Relaxed structures: Mo3Te4

In Mo3Te4, one Mo atom in 12 was replaced by Cu, Ag or Hf. All runs used one cell of 28 atoms, in which the atoms and the lattice relaxed.

Mo3Te4 (R-3), relaxed in r2SCANh:
{"group": "R-3", "cell": {"a": 10.338, "c": 11.899}, "sites": [["Mo", "18f", 0.0135, 0.1549, 0.4054], ["Te", "6c", 0, 0, 0.2156], ["Te", "18f", 0.0091, 0.3716, 0.2538]]}

Cu substituting for Mo in Mo3Te4 (R-3), 1 in 12, relaxed in r2SCAN:
28
Lattice="5.1687 -3.0356 7.8413 -5.2402 -3.0899 7.8672 -0.012 -5.8871 -7.7641" pbc="T T T"
Te 0.037 -6.005 -5.253
Cu -0.75 -4.481 -3.096
Mo -0.89 -7.235 -3.021
Mo 1.538 -6.055 -3.019
Te 3.168 -6.221 -0.848
Mo -1.557 -5.833 -0.758
Mo 0.825 -4.667 -0.752
Mo 0.65 -7.33 -0.745
Te -3.849 -5.965 0.957
Te 1.941 -2.671 1.008
Te -0.035 -5.959 1.518
Te -1.993 -3.3 2.992
Te -1.412 -9.042 3.125
Te 3.363 -5.608 3.055
Te 1.968 -8.717 4.894
Te -3.509 -6.41 4.929
Te 1.359 -2.969 4.863
Te -0.189 -6.066 6.417
Te -1.833 -2.728 6.899
Te 3.761 -6.085 6.965
Mo -0.921 -7.357 8.74
Mo 1.463 -6.216 8.659
Mo -0.733 -4.679 8.698
Te 1.753 -3.428 8.754
Mo 0.874 -4.783 10.946
Mo 0.648 -7.427 10.95
Mo -1.577 -5.949 11.006
Te -0.02 -6.015 13.235

Cu substituting for Mo in Mo3Te4 (R-3), 1 in 12, relaxed in PBEsol:
28
Lattice="5.0086 -2.94 7.7073 -5.1542 -3.0445 7.763 -0.0184 -5.7428 -7.6428" pbc="T T T"
Te 0.011 -5.862 -5.225
Mo -0.941 -7.073 -3.011
Mo 1.504 -5.931 -3.003
Cu -0.727 -4.371 -3.034
Te 3.108 -6.134 -0.85
Mo 0.603 -7.199 -0.705
Mo -1.587 -5.659 -0.719
Mo 0.817 -4.53 -0.716
Te -3.803 -5.914 0.974
Te 1.835 -2.53 0.993
Te -0.045 -5.82 1.536
Te -1.921 -3.295 2.94
Te 3.197 -5.47 2.981
Te -1.417 -8.763 3.069
Te 1.807 -8.414 4.826
Te 1.281 -2.965 4.802
Te -3.41 -6.263 4.89
Te -0.259 -5.927 6.277
Te 3.63 -5.838 6.823
Te -1.867 -2.675 6.773
Mo 1.406 -6.102 8.5
Mo -0.768 -4.531 8.549
Mo -1.005 -7.203 8.581
Te 1.73 -3.34 8.647
Mo 0.567 -7.279 10.804
Mo 0.844 -4.652 10.816
Mo -1.633 -5.787 10.868
Te -0.08 -5.867 13.078

Ag substituting for Mo in Mo3Te4 (R-3), 1 in 12, relaxed in r2SCAN:
28
Lattice="5.4034 -3.1428 7.922 -5.1173 -3.0064 7.7867 -0.0245 -5.8954 -7.7591" pbc="T T T"
Te 0.211 -6.139 -5.295
Ag -0.71 -4.342 -3.231
Mo -0.782 -7.254 -3.003
Mo 1.654 -6.082 -3.006
Te 3.266 -6.232 -0.827
Mo -1.465 -5.851 -0.759
Mo 0.749 -7.349 -0.732
Mo 0.924 -4.696 -0.735
Te -1.292 -3.047 -0.744
Te 1.987 -9.318 1
Te 0.007 -5.992 1.528
Te -1.995 -3.246 2.982
Te -1.139 -9.043 3.115
Te 3.382 -5.652 3.058
Te -3.217 -6.325 4.869
Te 1.453 -2.99 4.878
Te 2.24 -8.92 5.002
Te 0.146 -6.066 6.414
Te -1.718 -2.743 6.922
Mo -0.654 -7.356 8.718
Mo 1.721 -6.225 8.704
Mo -0.468 -4.674 8.678
Te 1.548 -9.038 8.815
Te -3.034 -5.752 8.83
Mo 1.116 -4.809 10.944
Mo 0.873 -7.469 10.962
Mo -1.334 -5.947 10.974
Te 0.192 -6.067 13.233

Ag substituting for Mo in Mo3Te4 (R-3), 1 in 12, relaxed in PBEsol:
28
Lattice="5.2582 -3.0415 7.7706 -4.9996 -2.9161 7.6488 -0.0201 -5.7804 -7.6431" pbc="T T T"
Te 0.203 -6.004 -5.288
Ag -0.651 -4.235 -3.185
Mo -0.817 -7.092 -3.018
Mo 1.638 -5.968 -3.011
Te 3.23 -6.159 -0.855
Te -1.226 -2.902 -0.764
Mo 0.72 -7.228 -0.71
Mo -1.479 -5.683 -0.739
Mo 0.939 -4.569 -0.716
Te 2.009 -9.091 0.972
Te 1.989 -2.63 1.024
Te 0.011 -5.853 1.528
Te -1.898 -3.211 2.902
Te -1.094 -8.765 3.005
Te 3.208 -5.52 2.983
Te -3.054 -6.144 4.783
Te 1.372 -2.963 4.804
Te 2.107 -8.611 4.905
Te 0.123 -5.903 6.237
Te -1.749 -2.664 6.776
Mo -0.7 -7.174 8.525
Mo 1.702 -6.09 8.505
Mo -0.461 -4.498 8.489
Te 1.47 -8.866 8.663
Mo 0.825 -7.297 10.783
Mo -1.356 -5.753 10.801
Mo 1.117 -4.655 10.778
Te 0.16 -5.888 13.042

Ag substituting for Mo in Mo3Te4 (R-3), 1 in 12, relaxed in HSE06:
28
Lattice="5.4059 -3.1219 7.9382 -5.0469 -2.9708 7.7592 -0.0473 -5.783 -7.7304" pbc="T T T"
Te 0.223 -6.05 -5.244
Ag -0.719 -4.224 -3.215
Mo -0.779 -7.147 -2.975
Mo 1.65 -5.986 -2.975
Te 3.247 -6.141 -0.816
Mo 0.743 -7.237 -0.728
Mo -1.456 -5.752 -0.743
Mo 0.932 -4.61 -0.717
Te -1.265 -2.971 -0.724
Te 2.006 -9.148 1.034
Te -0.001 -5.894 1.522
Te -1.97 -3.21 2.964
Te -1.077 -8.87 3.126
Te 3.356 -5.591 3.061
Te -3.162 -6.216 4.876
Te 1.457 -2.983 4.874
Te 2.257 -8.822 5.063
Te 0.197 -6.019 6.431
Te -1.679 -2.738 6.906
Mo -0.607 -7.272 8.718
Mo 1.755 -6.158 8.72
Mo -0.403 -4.617 8.681
Te 1.557 -8.959 8.826
Te -2.967 -5.67 8.834
Mo 1.175 -4.742 10.922
Mo 0.912 -7.386 10.951
Mo -1.263 -5.866 10.959
Te 0.244 -5.979 13.205

Hf substituting for Mo in Mo3Te4 (R-3), 1 in 12, relaxed in r2SCAN:
28
Lattice="5.4785 -3.26 8.0851 -5.0759 -3.0562 7.9029 -0.0248 -5.9099 -7.843" pbc="T T T"
Te 0.116 -6.115 -5.213
Hf -0.781 -4.178 -3.379
Mo -0.725 -7.361 -2.905
Mo 1.662 -6.188 -2.942
Te -1.266 -3.165 -0.787
Mo 0.81 -7.45 -0.709
Mo -1.41 -6.003 -0.716
Mo 0.977 -4.821 -0.71
Te 2.108 -9.437 1.134
Te 0.053 -6.059 1.567
Te 3.41 -5.736 3.019
Te -2.041 -3.265 3.075
Te -1.087 -9.158 3.246
Te -3.226 -6.401 4.936
Te 1.508 -3.077 4.949
Te 2.389 -9.054 5.181
Te 0.406 -6.152 6.615
Te -1.731 -9.375 7.09
Te -1.684 -2.851 7.078
Mo -0.567 -7.409 8.83
Mo 1.841 -6.316 8.918
Te -2.914 -5.905 8.894
Mo -0.359 -4.779 8.889
Te 1.685 -9.107 9.017
Mo -1.263 -6.039 11.087
Mo 1.123 -4.922 11.143
Mo 0.92 -7.668 11.219
Te 0.26 -6.23 13.408

Hf substituting for Mo in Mo3Te4 (R-3), 1 in 12, relaxed in PBEsol:
28
Lattice="5.2306 -3.0796 7.9551 -5.0545 -3.0148 7.8654 -0.0299 -5.6443 -7.7374" pbc="T T T"
Te 0.032 -5.868 -5.254
Hf -0.662 -4.03 -3.236
Mo 1.574 -5.948 -2.98
Mo -0.805 -7.057 -2.93
Te -1.324 -2.889 -0.777
Mo 0.7 -7.176 -0.664
Mo 0.92 -4.543 -0.667
Mo -1.506 -5.672 -0.647
Te -3.79 -5.812 0.994
Te 1.927 -8.996 1.172
Te 0.004 -5.772 1.595
Te 3.24 -5.527 2.921
Te -1.986 -3.252 3.052
Te -1.237 -8.682 3.181
Te 1.404 -3.07 4.929
Te -3.142 -6.143 5.008
Te 2.114 -8.555 5.131
Te 0.207 -5.969 6.531
Te -1.769 -2.765 6.946
Te -1.827 -9.126 7.005
Mo -0.771 -7.193 8.74
Mo 1.665 -6.138 8.822
Mo -0.518 -4.56 8.766
Te -3.066 -5.628 8.892
Mo -1.432 -5.802 11.045
Mo 0.727 -7.436 11.122
Mo 0.977 -4.711 11.061
Te 0.105 -5.958 13.313

Hf substituting for Mo in Mo3Te4 (R-3), 1 in 12, relaxed in r2SCANh:
28
Lattice="5.5045 -3.2867 8.052 -5.016 -3.0157 7.84 -0.0106 -5.9693 -7.825" pbc="T T T"
Te 0.156 -6.159 -5.2
Hf -0.777 -4.202 -3.425
Mo -0.679 -7.408 -2.902
Mo 1.688 -6.231 -2.925
Te -1.226 -3.23 -0.802
Mo 0.844 -7.497 -0.723
Mo -1.359 -6.052 -0.731
Mo 1 -4.881 -0.724
Te 2.204 -9.508 1.093
Te 0.082 -6.129 1.546
Te 3.408 -5.751 3.013
Te -2.025 -3.25 3.047
Te -0.987 -9.222 3.207
Te -3.156 -6.42 4.866
Te 1.517 -3.064 4.925
Te 2.465 -9.135 5.135
Te 0.488 -6.126 6.554
Te -1.648 -9.378 7.036
Te -1.666 -2.832 7.054
Mo -0.495 -7.384 8.759
Mo 1.897 -6.298 8.844
Te -2.832 -5.9 8.812
Mo -0.286 -4.774 8.831
Te 1.758 -9.082 8.956
Mo -1.191 -6.031 10.997
Mo 1.182 -4.928 11.062
Mo 0.978 -7.684 11.155
Te 0.334 -6.261 13.319
